Crystal record: Zr4Ru2NiGa (R-3m)

This crystal was modelled from Sc4Ru2NiGa (R-3m) by replacing Sc by Zr.

Structure relaxed by r2SCAN in the program VASP. Relaxed separately: PBEsol (GPAW) and the machine-learned potential SevenNet-0.

Computing times, on virtual CPUs of a shared AMD EPYC server
Method | k-points | One run
r2SCAN (VASP) | 9×9×9 | not given
PBEsol (GPAW) | 9×9×9 | 5.6 min on 8 CPUs
SevenNet-0 | n/a | under 1 s on 1 CPU
One run is the wall time to compute the 8-atom cell from scratch, at fixed geometry with those k-points, plus any analysis of its bands, orbitals and charges, which differs between methods.

The properties listed below are for a state with no moment on Ni. The density of states is a broadened average over interpolated bands, and can be 20% or more from the value at the Fermi level itself.

Trigonal, R-3m (No. 166, hexagonal axes), with a = 4.630 Å, c = 22.677 Å
Zr 6c (0, 0, 0.1208), 6c (0, 0, 0.3712)
Ni 3a (0, 0, 0)
Ga 3b (0, 0, 1/2)
Ru 6c (0, 0, 0.2488)

At 0 K, SevenNet-0 finds it unstable, with imaginary vibration in a supercell of 64 atoms (down to 33i cm⁻¹).

Formation energy (eV/atom): r2SCAN gives −0.497, PBEsol gives −0.462, SevenNet-0 gives −0.525
Volume per atom (Å³): r2SCAN gives 17.54, PBEsol gives 17.08, SevenNet-0 gives 17.85
Bulk modulus (GPa): SevenNet-0 gives 137
Density of states at E_F (states/eV per atom): r2SCAN gives 0.75, PBEsol gives 0.80

It has no band gap in r2SCAN, and the states at the Fermi level are mainly Zr d, Ru d and Ni d.